Relaxed structures: ZrTiSn

Films of ZrTiSn were cut with (001), (100) or (101) faces. Each has the bulk's composition, and bare surfaces. Indices refer to the conventional cell of the ordered crystal (P4/nmm). The in-plane lattice was held at the bulk's, and all atoms relaxed.

ZrTiSn (P4/nmm), relaxed in r2SCAN+SOC:
{"group": "P4/nmm", "origin": 2, "cell": {"a": 4.027, "c": 7.751}, "sites": [["Sn", "2c", 0.25, 0.25, 0.2626], ["Ti", "2a", 0.25, 0.75, 0], ["Zr", "2c", 0.25, 0.25, 0.6468]]}

The (001) surface of ZrTiSn (P4/nmm), 7.7 Å film, relaxed in r2SCAN:
6
Lattice="4.0271 0 0 0 4.0271 0 0 0 18.522" pbc="T T F"
Zr 0 2.014 6.97
Sn 2.014 0 7.054
Ti 0 0 9.261
Ti 2.014 2.014 9.261
Sn 0 2.014 11.468
Zr 2.014 0 11.552

The (001) surface of ZrTiSn (P4/nmm), 7.7 Å film, relaxed in PBEsol:
6
Lattice="3.9711 0 0 0 3.9711 0 0 0 18.522" pbc="T T F"
Zr 0 1.986 6.997
Sn 1.986 0 7.055
Ti 0 0 9.261
Ti 1.986 1.986 9.261
Zr 1.986 0 11.525
Sn 0 1.986 11.467

The (001) surface of ZrTiSn (P4/nmm), 7.7 Å film, relaxed in r2SCAN+SOC:
6
Lattice="4.0269 0 0 0 4.0269 0 0 0 18.522" pbc="T T F"
Zr 0 2.013 6.969
Sn 2.013 0 7.055
Ti 0 0 9.261
Ti 2.013 2.013 9.261
Sn 0 2.013 11.467
Zr 2.013 0 11.553

The (100) surface of ZrTiSn (P4/nmm), 9.9 Å film, relaxed in r2SCAN:
15
Lattice="4.0271 0 0 0 7.7538 0 0 0 20.9413" pbc="T T F"
Sn 2.014 5.72 6.273
Ti 0 7.738 6.527
Zr 2.014 2.688 6.554
Ti 2.014 0.005 8.438
Zr 0 5.066 8.405
Sn 0 2.062 8.473
Ti 0 0.016 10.471
Zr 2.014 2.736 10.471
Sn 2.014 5.706 10.471
Ti 2.014 0.005 12.503
Sn 0 2.062 12.469
Zr 0 5.066 12.536
Zr 2.014 2.688 14.387
Ti 0 7.738 14.414
Sn 2.014 5.72 14.668

The (100) surface of ZrTiSn (P4/nmm), 9.9 Å film, relaxed in PBEsol:
15
Lattice="3.9711 0 0 0 7.732 0 0 0 20.9413" pbc="T T F"
Sn 1.986 5.731 6.32
Ti 0 0.015 6.575
Zr 1.986 2.754 6.646
Zr 0 4.986 8.425
Sn 0 2.018 8.522
Ti 1.986 7.717 8.468
Zr 1.986 2.763 10.471
Sn 1.986 5.677 10.471
Ti 0 7.707 10.471
Sn 0 2.018 12.419
Zr 0 4.986 12.516
Ti 1.986 7.717 12.473
Zr 1.986 2.754 14.296
Ti 0 0.015 14.366
Sn 1.986 5.731 14.621

The (100) surface of ZrTiSn (P4/nmm), 9.9 Å film, relaxed in r2SCAN+SOC:
15
Lattice="4.0269 0 0 0 7.7515 0 0 0 20.9413" pbc="T T F"
Sn 2.013 5.718 6.275
Ti 0 7.737 6.526
Zr 2.013 2.686 6.555
Ti 2.013 0.005 8.438
Zr 0 5.064 8.406
Sn 0 2.061 8.473
Ti 0 0.016 10.471
Zr 2.013 2.734 10.471
Sn 2.013 5.705 10.471
Ti 2.013 0.005 12.503
Sn 0 2.061 12.468
Zr 0 5.064 12.536
Zr 2.013 2.686 14.387
Ti 0 7.737 14.415
Sn 2.013 5.718 14.666

The (101) surface of ZrTiSn (P4/nmm), 10.6 Å film, relaxed in r2SCAN:
18
Lattice="8.7371 0 0 0 4.0271 0 0 0 22.8407" pbc="T T F"
Zr 1.632 0 6.878
Ti 6.885 0 7.195
Sn 4.265 0 7.686
Sn 8.602 2.014 7.723
Ti 5.961 2.014 8.857
Zr 2.561 2.014 9.223
Zr 8.455 0 9.902
Ti 5.082 0 10.54
Sn 2.32 0 11.366
Sn 6.952 2.014 11.475
Ti 4.189 2.014 12.301
Zr 0.817 2.014 12.938
Zr 6.711 0 13.618
Ti 3.311 0 13.984
Sn 0.67 0 15.118
Sn 5.007 2.014 15.155
Ti 2.387 2.014 15.646
Zr 7.64 2.014 15.963

The (101) surface of ZrTiSn (P4/nmm), 10.6 Å film, relaxed in PBEsol:
18
Lattice="8.6922 0 0 0 3.9711 0 0 0 22.8407" pbc="T T F"
Zr 1.584 0 6.904
Ti 6.823 0 7.285
Sn 4.205 0 7.692
Sn 8.544 1.986 7.812
Ti 5.897 1.986 8.893
Zr 2.522 1.986 9.226
Zr 8.414 0 9.959
Ti 5.051 0 10.531
Sn 2.324 0 11.351
Sn 6.9 1.986 11.49
Ti 4.173 1.986 12.31
Zr 0.81 1.986 12.882
Zr 6.702 0 13.614
Ti 3.328 0 13.948
Sn 0.68 0 15.029
Sn 5.019 1.986 15.149
Ti 2.401 1.986 15.556
Zr 7.64 1.986 15.936

The (101) surface of ZrTiSn (P4/nmm), 10.6 Å film, relaxed in r2SCAN+SOC:
18
Lattice="8.7349 0 0 0 4.0269 0 0 0 22.8407" pbc="T T F"
Zr 1.632 0 6.879
Ti 6.884 0 7.195
Sn 4.264 0 7.688
Sn 8.6 2.013 7.724
Ti 5.959 2.013 8.856
Zr 2.562 2.013 9.223
Zr 8.453 0 9.902
Ti 5.081 0 10.541
Sn 2.319 0 11.366
Sn 6.951 2.013 11.475
Ti 4.188 2.013 12.3
Zr 0.817 2.013 12.938
Zr 6.708 0 13.617
Ti 3.311 0 13.984
Sn 0.67 0 15.117
Sn 5.005 2.013 15.153
Ti 2.386 2.013 15.646
Zr 7.638 2.013 15.962
